Monoclinic Al2SiGeTe6 from first principles

Al2SiGeTe6 was modelled from InSiTe3 (C2/m) by replacing In by Al, then replacing 50% of the Si by Ge in an ordered pattern.

The geometry is from r2SCAN+rVV10 (our DFT code, 500 eV cutoff) under symmetry constraints. Single-point runs followed with G0W0@r2SCAN (VASP). Values from rVV10 (our DFT code) follow a separate relaxation.

Computing times, on virtual CPUs of a shared AMD EPYC server
Method | k-points | One run
r2SCAN+rVV10 (our DFT code) | 4×4×4 | 1.8 min on 1 CPU
r2SCAN+rVV10 (VASP) | 4×4×4 | not given
rVV10 (our DFT code) | 4×4×4 | 78 s on 1 CPU
r2SCAN (VASP) | 4×4×4 | not given
TASK (VASP) | 4×4×4 | not given
HSE06 (our DFT code) | 3×3×2 | 73 s on 1 CPU
DD-r2SCANH (our DFT code) | 3×3×2 | 56 s on 2 CPUs
G0W0@r2SCAN (VASP) | 3×3×3 | not given
evGW@r2SCAN (VASP) | 3×3×2 | not given
One run is the wall time to compute the 10-atom cell from scratch, at fixed geometry with those k-points, plus any analysis of its bands, orbitals and charges, which differs between methods. One run of DD-r2SCANH (our DFT code) leaves out the run for its permittivity.

The G0W0@r2SCAN k-mesh misses a band edge, which was reached by a step of 0.13 eV along the r2SCAN+rVV10 bands. Spin-orbit coupling is left out of the properties listed below, though the crystal holds Te.

The crystal is monoclinic (Cm). Its primitive cell in extended XYZ format, in Å:
10
Lattice="-3.4505 -5.9683 -0.0015 6.8939 0.0002 -0.0015 -1.1345 1.9662 7.1868" pbc="T T T"
Ge 0.585 -1.014 6.045
Si 1.724 -2.987 1.194
Al -2.857 -3.005 7.168
Al 4.031 0.97 7.168
Te 0.503 -0.872 1.773
Te 1.835 -3.181 5.407
Te 1.837 1.152 5.415
Te 0.501 -5.104 1.76
Te 4.168 -2.988 1.76
Te -1.916 -1.014 5.415

Property | Method and value
Band gap (eV) | r2SCAN+rVV10 gives 1.39, G0W0@r2SCAN gives 1.86, rVV10 gives 0.86
Formation energy (eV/atom) | r2SCAN+rVV10 gives −0.310, rVV10 gives −0.212
Volume per atom (Å³) | r2SCAN+rVV10 gives 29.57, rVV10 gives 30.49
Bulk modulus (GPa) | rVV10 gives 29

In r2SCAN+rVV10 the gap is indirect; the valence edge is mainly Te p; the conduction edge is mainly Al s and Te p. evGW@r2SCAN tends to overestimate gaps. The self-consistent evGW@r2SCAN in the program VASP gives a band gap of 1.92 eV.

At 0 K, r2SCAN+rVV10 finds no imaginary vibration at the zone centre.